Relaxed structures: Sn3Ge2

One point defect at a time was put into Sn3Ge2: Sn vacancy (site 1 of 6); Sn vacancy (site 2 of 6). The perfect cell has 30 atoms. Its lattice was held, and the atoms relaxed.

A neutral Sn vacancy (site 1 of 6) in Sn3Ge2 (Cm), 30-atom cell, relaxed in r2SCAN:
29
Lattice="7.2962 -6.5978 0.0107 7.2962 6.5978 0.0107 -5.2926 0 9.3435" pbc="T T T"
Ge 5.2 -4.344 0.802
Ge 5.2 -0.054 0.802
Ge 5.11 4.399 0.759
Sn 7.799 -4.353 1.514
Sn 7.799 -0.046 1.514
Sn 7.719 4.399 1.489
Ge 1.206 -0.016 2.826
Ge 8.502 2.216 2.837
Ge 8.307 -2.199 3.027
Sn 3.847 -3.858 3.118
Sn 3.847 -0.54 3.118
Sn 3.738 4.399 3.098
Sn 4.505 -6.386 4.525
Sn 4.505 1.987 4.525
Sn -0.019 0.005 5.214
Sn 7.277 2.195 5.225
Sn 6.922 -2.199 5.415
Ge 0.769 -2.199 6.54
Sn 3.613 -2.199 6.506
Ge 7.805 0.008 6.709
Ge 0.509 2.191 6.699
Sn 10.468 0.014 7.019
Sn 3.171 2.185 7.009
Sn 4.002 -4.286 8.426
Sn 4.002 -0.112 8.426
Sn 4.123 4.399 8.47
Ge -0.447 -2.199 8.778
Ge 6.63 0.05 8.915
Ge -0.667 2.149 8.904

A neutral Sn vacancy (site 1 of 6) in Sn3Ge2 (Cm), 30-atom cell, relaxed in PBEsol:
29
Lattice="7.2723 -6.569 0.0171 7.2723 6.569 0.0171 -5.267 0 9.3269" pbc="T T T"
Ge 5.159 -4.335 0.842
Ge 5.159 -0.044 0.842
Ge 5.102 4.379 0.756
Sn 7.777 -4.335 1.498
Sn 7.777 -0.044 1.498
Sn 7.705 4.379 1.527
Ge 1.24 -0.003 2.837
Ge 8.512 2.193 2.854
Ge 8.273 -2.19 3.021
Sn 3.719 4.379 3.077
Sn 3.877 -3.822 3.211
Sn 3.877 -0.558 3.211
Sn 11.769 0.183 4.542
Sn 4.497 2.006 4.525
Sn -0.008 0.004 5.214
Sn 7.264 2.186 5.231
Sn 6.837 -2.19 5.363
Sn 3.616 -2.19 6.292
Ge 0.781 -2.19 6.558
Ge 7.774 -0.012 6.7
Ge 0.502 2.202 6.683
Sn 10.432 0.016 7.023
Sn 3.16 2.174 7.006
Sn 3.982 -4.199 8.374
Sn 3.982 -0.18 8.374
Sn 4.126 4.379 8.499
Ge -0.429 -2.19 8.801
Ge 6.604 0.043 8.911
Ge -0.669 2.147 8.894

A neutral Sn vacancy (site 2 of 6) in Sn3Ge2 (Cm), 30-atom cell, relaxed in r2SCAN:
29
Lattice="7.2962 -6.5978 0.0107 7.2962 6.5978 0.0107 -5.2926 0 9.3435" pbc="T T T"
Ge 5.342 -4.399 0.619
Ge 5.319 0.002 0.66
Ge 5.319 4.397 0.66
Sn 8.027 -4.399 1.096
Sn 7.924 0.01 1.439
Sn 7.924 4.389 1.439
Ge 8.571 -2.258 2.705
Ge 1.275 0.059 2.694
Ge 8.661 2.199 2.804
Sn 4.065 -4.399 2.976
Sn 3.931 -0.063 2.964
Sn 3.931 4.462 2.964
Sn 4.651 2.199 4.457
Sn 4.667 -6.576 4.66
Sn 4.667 -2.221 4.66
Sn 7.483 -2.227 5.175
Sn 0.187 0.028 5.164
Sn 7.401 2.199 5.181
Ge 0.786 -2.225 6.588
Ge 8.083 0.026 6.598
Ge 0.681 2.199 6.669
Sn 3.34 2.199 6.952
Sn 3.384 -6.043 7.203
Sn 3.384 -2.754 7.203
Sn 4.163 -0.167 8.39
Sn 4.163 4.565 8.39
Ge -0.475 -2.183 8.751
Ge 6.822 -0.017 8.762
Ge -0.708 2.199 8.774

A neutral Sn vacancy (site 2 of 6) in Sn3Ge2 (Cm), 30-atom cell, relaxed in PBEsol:
29
Lattice="7.2723 -6.569 0.0171 7.2723 6.569 0.0171 -5.267 0 9.3269" pbc="T T T"
Ge 5.358 -4.379 0.629
Ge 5.282 0.02 0.639
Ge 5.282 4.359 0.639
Sn 8.069 -4.379 1.007
Sn 7.883 0.016 1.433
Sn 7.883 4.363 1.433
Ge 8.531 -2.26 2.685
Ge 1.258 0.071 2.668
Ge 8.65 2.19 2.807
Sn 4.073 -4.379 2.991
Sn 3.912 -0.081 2.953
Sn 3.912 4.46 2.953
Sn 4.64 2.19 4.451
Sn 4.648 -2.199 4.704
Sn -2.625 0.009 4.687
Sn 7.47 -2.218 5.168
Sn 0.198 0.028 5.151
Sn 7.392 2.19 5.191
Ge 0.83 -2.208 6.582
Ge 8.102 0.018 6.6
Ge 0.642 2.19 6.686
Sn 3.305 2.19 6.939
Sn 3.418 -5.979 7.272
Sn 3.418 -2.779 7.272
Sn 4.164 -0.152 8.372
Sn 4.164 4.531 8.372
Ge -0.454 -2.18 8.739
Ge -0.847 2.19 8.744
Ge 6.819 -0.01 8.756
